Relaxed structures: InGa3As4

In InGa3As4, every As atom was replaced by N, P or Sb. Each began in the structure of InGa3As4, and the atoms and the lattice relaxed within its symmetry.

InGa3As4 (Amm2), relaxed in r2SCAN:
{"group": "Amm2", "cell": {"a": 4.085, "b": 8.178, "c": 11.57}, "sites": [["As", "2a", 0, 0, 0.1354], ["As", "2a", 0, 0, 0.6249], ["As", "4e", 0.5, 0.2405, 0.3702], ["Ga", "2b", 0.5, 0, 0.4996], ["Ga", "4d", 0, 0.2499, 0.2501], ["In", "2b", 0.5, 0, 0.9996]]}

InGa3N4 (Amm2), relaxed in r2SCAN:
{"group": "Amm2", "cell": {"a": 3.264, "b": 6.548, "c": 9.278}, "sites": [["Ga", "2b", 0.5, 0, 0.4989], ["Ga", "4d", 0, 0.2481, 0.2502], ["In", "2b", 0.5, 0, 0.9992], ["N", "2a", 0, 0, 0.1404], ["N", "2a", 0, 0, 0.6253], ["N", "4e", 0.5, 0.2357, 0.3679]]}

InGa3P4 (Amm2), relaxed in r2SCAN:
{"group": "Amm2", "cell": {"a": 3.933, "b": 7.878, "c": 11.152}, "sites": [["Ga", "2b", 0.5, 0, 0.4997], ["Ga", "4d", 0, 0.2498, 0.2501], ["In", "2b", 0.5, 0, 0.9993], ["P", "2a", 0, 0, 0.136], ["P", "2a", 0, 0, 0.6251], ["P", "4e", 0.5, 0.2398, 0.3699]]}

InGa3Sb4 (Amm2), relaxed in r2SCAN:
{"group": "Amm2", "cell": {"a": 4.413, "b": 8.835, "c": 12.49}, "sites": [["Ga", "2b", 0.5, 0, 0.4999], ["Ga", "4d", 0, 0.2497, 0.75], ["In", "2b", 0.5, 0, 0.9993], ["Sb", "2a", 0, 0, 0.134], ["Sb", "2a", 0, 0, 0.6249], ["Sb", "4e", 0.5, 0.2415, 0.3709]]}

InGa3P4 (Amm2), held on the lattice of InGa3As4, relaxed in r2SCAN:
{"group": "Amm2", "cell": {"a": 4.085, "b": 8.178, "c": 11.57}, "sites": [["Ga", "2b", 0.5, 0, 0.499], ["Ga", "4d", 0, 0.2481, 0.2502], ["In", "2b", 0.5, 0, 0.9999], ["P", "2a", 0, 0, 0.1351], ["P", "2a", 0, 0, 0.625], ["P", "4e", 0.5, 0.2406, 0.3703]]}
